Relaxed structures: Ba2Mg6Si2Ge

The Si and Ge atoms of Ba2Mg6Si2Ge were arranged in different patterns on the sites that they share. All patterns used one cell of 22 atoms with 6 of these sites, and the atoms and the lattice relaxed.

Ba2Mg6Si2Ge (Imm2), relaxed in PBEsol (VASP):
{"group": "Imm2", "cell": {"a": 9.139, "b": 14.534, "c": 8.393}, "sites": [["Ba", "8e", 0.2497, 0.1665, 0.2501], ["Ge", "4d", 0, 0.3148, 0.0653], ["Mg", "2a", 0, 0, 0.4528], ["Mg", "2b", 0, 0.5, 0.9521], ["Mg", "4c", 0.2496, 0.5, 0.4548], ["Mg", "4d", 0, 0.1468, 0.897], ["Mg", "4d", 0, 0.3515, 0.4005], ["Mg", "8e", 0.2495, 0.1019, 0.6482], ["Si", "2a", 0, 0, 0.1185], ["Si", "2b", 0, 0.5, 0.6191], ["Si", "4d", 0, 0.1841, 0.5659]]}

Ba2Mg6Si2Ge (Cm), relaxed in PBEsol (VASP):
{"group": "Cm", "cell": {"a": 16.783, "b": 9.139, "c": 8.393, "beta": 120.0}, "sites": [["Ba", "4b", 0.0836, 0.2495, 0.3334], ["Ba", "4b", 0.4168, 0.2502, 0.6668], ["Ge", "2a", 0.2503, 0.5, 0.6303], ["Ge", "2a", 0.4351, 0, 0.37], ["Mg", "2a", 0.1014, 0, 0.7028], ["Mg", "2a", 0.1026, 0.5, 0.7069], ["Mg", "2a", 0.2492, 0, 0.2967], ["Mg", "2a", 0.25, 0.5, 0.2937], ["Mg", "2a", 0.3987, 0, 0.9984], ["Mg", "2a", 0.3994, 0.5, 0.0018], ["Mg", "4b", 0.1478, 0.2496, 0.0001], ["Mg", "4b", 0.2502, 0.249, 0.7962], ["Mg", "4b", 0.352, 0.2506, 0.2039], ["Si", "2a", 0.0657, 0, 0.9997], ["Si", "2a", 0.0659, 0.5, 0.0002], ["Si", "2a", 0.2499, 0, 0.6313], ["Si", "2a", 0.4345, 0.5, 0.3684]]}

Ba2Mg6Si2Ge (Ima2), relaxed in PBEsol (VASP):
{"group": "Ima2", "cell": {"a": 9.139, "b": 14.535, "c": 8.392}, "sites": [["Ba", "8c", 0.0007, 0.6666, 0.4999], ["Ge", "4b", 0.25, 0.1849, 0.685], ["Mg", "4a", 0, 0, 0.2951], ["Mg", "4b", 0.25, 0.1467, 0.3513], ["Mg", "4b", 0.25, 0.5008, 0.2975], ["Mg", "4b", 0.25, 0.6486, 0.8511], ["Mg", "8c", 0.001, 0.6019, 0.1018], ["Si", "4b", 0.25, 0.5004, 0.6312], ["Si", "4b", 0.25, 0.6844, 0.1838]]}
